Relaxed structures: CoAs

In CoAs, every As atom was replaced by P, Sb or Bi. Each began in the structure of CoAs, and the atoms and the lattice relaxed within its symmetry.

CoAs (P63/mmc), unstable to distortion according to a learned potential, relaxed in PBEsol (GPAW):
{"group": "P6_3/mmc", "cell": {"a": 3.521, "c": 4.957}, "sites": [["As", "2c", "1/3", "2/3", 0.25], ["Co", "2a", 0, 0, 0]]}

CoAs (P63/mmc), unstable to distortion according to a learned potential, relaxed in AM05 (SIESTA):
{"group": "P6_3/mmc", "cell": {"a": 3.525, "c": 4.967}, "sites": [["As", "2c", "1/3", "2/3", 0.25], ["Co", "2a", 0, 0, 0]]}

CoP (P63/mmc), unstable to distortion according to a learned potential, relaxed in AM05 (SIESTA):
{"group": "P6_3/mmc", "cell": {"a": 3.332, "c": 4.811}, "sites": [["Co", "2a", 0, 0, 0], ["P", "2c", "1/3", "2/3", 0.25]]}

CoSb (P63/mmc), relaxed in LDA (VASP):
{"group": "P6_3/mmc", "cell": {"a": 3.796, "c": 5.089}, "sites": [["Co", "2a", 0, 0, 0], ["Sb", "2c", "1/3", "2/3", 0.25]]}

CoSb (P63/mmc), relaxed in AM05 (SIESTA):
{"group": "P6_3/mmc", "cell": {"a": 3.842, "c": 5.12}, "sites": [["Co", "2a", 0, 0, 0], ["Sb", "2c", "1/3", "2/3", 0.25]]}

CoBi (P63/mmc), relaxed in LDA (VASP):
{"group": "P6_3/mmc", "cell": {"a": 3.954, "c": 5.215}, "sites": [["Bi", "2c", "1/3", "2/3", 0.25], ["Co", "2a", 0, 0, 0]]}

CoBi (P63/mmc), relaxed in AM05 (SIESTA):
{"group": "P6_3/mmc", "cell": {"a": 4.018, "c": 5.235}, "sites": [["Bi", "2c", "1/3", "2/3", 0.25], ["Co", "2a", 0, 0, 0]]}

CoSb (P63/mmc), held on the lattice of CoAs, spin-polarized, relaxed in r2SCAN (VASP):
{"group": "P6_3/mmc", "cell": {"a": 3.528, "c": 4.983}, "sites": [["Co", "2a", 0, 0, 0], ["Sb", "2c", "1/3", "2/3", 0.25]]}

CoSb (P63/mmc), held on the lattice of CoAs, spin-polarized, relaxed in PBEsol (GPAW):
{"group": "P6_3/mmc", "cell": {"a": 3.521, "c": 4.957}, "sites": [["Co", "2a", 0, 0, 0], ["Sb", "2c", "1/3", "2/3", 0.25]]}

CoSb (P63/mmc), held on the lattice of CoAs, spin-polarized, relaxed in LDA (VASP):
{"group": "P6_3/mmc", "cell": {"a": 3.49, "c": 4.913}, "sites": [["Co", "2a", 0, 0, 0], ["Sb", "2c", "1/3", "2/3", 0.25]]}

CoSb (P63/mmc), held on the lattice of CoAs, spin-polarized, relaxed in AM05 (SIESTA):
{"group": "P6_3/mmc", "cell": {"a": 3.525, "c": 4.966}, "sites": [["Co", "2a", 0, 0, 0], ["Sb", "2c", "1/3", "2/3", 0.25]]}
